Relaxed structures: BaO

Superlattices of BaO and SrO were built with (0001) interfaces. Each has n planes of Ba and then n of Sr, and n was varied. Each stands free: its atoms and lattice relaxed, so the two kinds of layer share one in-plane lattice. The two pure crystals are given unstrained, in the same structure.

BaO (P63/mmc), relaxed in r2SCAN+SOC (our DFT code):
{"group": "P6_3/mmc", "cell": {"a": 3.786, "c": 6.616}, "sites": [["Ba", "2c", "1/3", "2/3", 0.25], ["O", "2a", 0, 0, 0]]}

BaO (P63/mmc), relaxed in WC (SIESTA):
{"group": "P6_3/mmc", "cell": {"a": 3.753, "c": 6.546}, "sites": [["Ba", "2c", "1/3", "2/3", 0.25], ["O", "2a", 0, 0, 0]]}

BaSrO2 (P-6m2), 1 + 1 superlattice, relaxed in HSE06 (our DFT code):
{"group": "P-6m2", "cell": {"a": 3.661, "c": 6.41}, "sites": [["Ba", "1d", "1/3", "2/3", 0.5], ["O", "2g", 0, 0, 0.2387], ["Sr", "1e", "2/3", "1/3", 0]]}

BaSrO2 (P-6m2), 1 + 1 superlattice, relaxed in PBEsol (our DFT code):
{"group": "P-6m2", "cell": {"a": 3.631, "c": 6.361}, "sites": [["Ba", "1d", "1/3", "2/3", 0.5], ["O", "2g", 0, 0, 0.2383], ["Sr", "1e", "2/3", "1/3", 0]]}

BaSrO2 (P-6m2), 1 + 1 superlattice, relaxed in r2SCAN (our DFT code):
{"group": "P-6m2", "cell": {"a": 3.664, "c": 6.43}, "sites": [["Ba", "1d", "1/3", "2/3", 0.5], ["O", "2g", 0, 0, 0.2379], ["Sr", "1e", "2/3", "1/3", 0]]}

BaSrO2 (P-6m2), 1 + 1 superlattice, relaxed in LDA (VASP):
{"group": "P-6m2", "cell": {"a": 3.594, "c": 6.304}, "sites": [["Ba", "1d", "1/3", "2/3", 0.5], ["O", "2g", 0, 0, 0.2381], ["Sr", "1e", "2/3", "1/3", 0]]}

BaSrO2 (P-6m2), 1 + 1 superlattice, relaxed in r2SCAN+SOC (our DFT code):
{"group": "P-6m2", "cell": {"a": 3.664, "c": 6.429}, "sites": [["Ba", "1d", "1/3", "2/3", 0.5], ["O", "2g", 0, 0, 0.2379], ["Sr", "1e", "2/3", "1/3", 0]]}

BaSrO2 (P-6m2), 1 + 1 superlattice, relaxed in WC (SIESTA):
{"group": "P-6m2", "cell": {"a": 3.634, "c": 6.361}, "sites": [["Ba", "1d", "1/3", "2/3", 0.5], ["O", "2g", 0, 0, 0.2377], ["Sr", "1e", "2/3", "1/3", 0]]}

BaSrO2 (P-3m1), 2 + 2 superlattice, relaxed in HSE06 (our DFT code):
{"group": "P-3m1", "cell": {"a": 3.661, "c": 12.828}, "sites": [["Ba", "2d", "1/3", "2/3", 0.6303], ["O", "1a", 0, 0, 0], ["O", "1b", 0, 0, 0.5], ["O", "2c", 0, 0, 0.2392], ["Sr", "2d", "1/3", "2/3", 0.1198]]}

BaSrO2 (P-3m1), 2 + 2 superlattice, relaxed in PBEsol (our DFT code):
{"group": "P-3m1", "cell": {"a": 3.631, "c": 12.732}, "sites": [["Ba", "2d", "1/3", "2/3", 0.6304], ["O", "1a", 0, 0, 0], ["O", "1b", 0, 0, 0.5], ["O", "2c", 0, 0, 0.239], ["Sr", "2d", "1/3", "2/3", 0.1198]]}

BaSrO2 (P-3m1), 2 + 2 superlattice, relaxed in r2SCAN (our DFT code):
{"group": "P-3m1", "cell": {"a": 3.664, "c": 12.866}, "sites": [["Ba", "2d", "1/3", "2/3", 0.6305], ["O", "1a", 0, 0, 0], ["O", "1b", 0, 0, 0.5], ["O", "2c", 0, 0, 0.2386], ["Sr", "2d", "1/3", "2/3", 0.1196]]}

BaSrO2 (P-3m1), 2 + 2 superlattice, relaxed in r2SCAN+SOC (our DFT code):
{"group": "P-3m1", "cell": {"a": 3.664, "c": 12.865}, "sites": [["Ba", "2d", "1/3", "2/3", 0.6305], ["O", "1a", 0, 0, 0], ["O", "1b", 0, 0, 0.5], ["O", "2c", 0, 0, 0.2386], ["Sr", "2d", "1/3", "2/3", 0.1196]]}

BaSrO2 (P-6m2), 3 + 3 superlattice, relaxed in HSE06 (our DFT code):
{"group": "P-6m2", "cell": {"a": 3.661, "c": 19.246}, "sites": [["Ba", "1f", "2/3", "1/3", 0.5], ["Ba", "2h", "1/3", "2/3", 0.3263], ["O", "2g", 0, 0, 0.0799], ["O", "2g", 0, 0, 0.2394], ["O", "2g", 0, 0, 0.4132], ["Sr", "1c", "1/3", "2/3", 0], ["Sr", "2i", "2/3", "1/3", 0.1598]]}

BaSrO2 (P-6m2), 3 + 3 superlattice, relaxed in PBEsol (our DFT code):
{"group": "P-6m2", "cell": {"a": 3.631, "c": 19.103}, "sites": [["Ba", "1f", "2/3", "1/3", 0.5], ["Ba", "2h", "1/3", "2/3", 0.3263], ["O", "2g", 0, 0, 0.0799], ["O", "2g", 0, 0, 0.2392], ["O", "2g", 0, 0, 0.4132], ["Sr", "1c", "1/3", "2/3", 0], ["Sr", "2i", "2/3", "1/3", 0.1598]]}

BaSrO2 (P-6m2), 3 + 3 superlattice, relaxed in r2SCAN (our DFT code):
{"group": "P-6m2", "cell": {"a": 3.664, "c": 19.304}, "sites": [["Ba", "1f", "2/3", "1/3", 0.5], ["Ba", "2h", "1/3", "2/3", 0.3261], ["O", "2g", 0, 0, 0.0798], ["O", "2g", 0, 0, 0.2388], ["O", "2g", 0, 0, 0.4131], ["Sr", "1c", "1/3", "2/3", 0], ["Sr", "2i", "2/3", "1/3", 0.1595]]}

BaSrO2 (P-6m2), 3 + 3 superlattice, relaxed in r2SCAN+SOC (our DFT code):
{"group": "P-6m2", "cell": {"a": 3.664, "c": 19.302}, "sites": [["Ba", "1f", "2/3", "1/3", 0.5], ["Ba", "2h", "1/3", "2/3", 0.3261], ["O", "2g", 0, 0, 0.0798], ["O", "2g", 0, 0, 0.2388], ["O", "2g", 0, 0, 0.4131], ["Sr", "1c", "1/3", "2/3", 0], ["Sr", "2i", "2/3", "1/3", 0.1595]]}

SrO (P63/mmc), relaxed in HSE06 (our DFT code):
{"group": "P6_3/mmc", "cell": {"a": 3.545, "c": 6.196}, "sites": [["O", "2a", 0, 0, 0], ["Sr", "2c", "1/3", "2/3", 0.25]]}

SrO (P63/mmc), relaxed in r2SCAN+SOC (our DFT code):
{"group": "P6_3/mmc", "cell": {"a": 3.547, "c": 6.209}, "sites": [["O", "2a", 0, 0, 0], ["Sr", "2c", "1/3", "2/3", 0.25]]}

SrO (P63/mmc), relaxed in WC (SIESTA):
{"group": "P6_3/mmc", "cell": {"a": 3.521, "c": 6.144}, "sites": [["O", "2a", 0, 0, 0], ["Sr", "2c", "1/3", "2/3", 0.25]]}
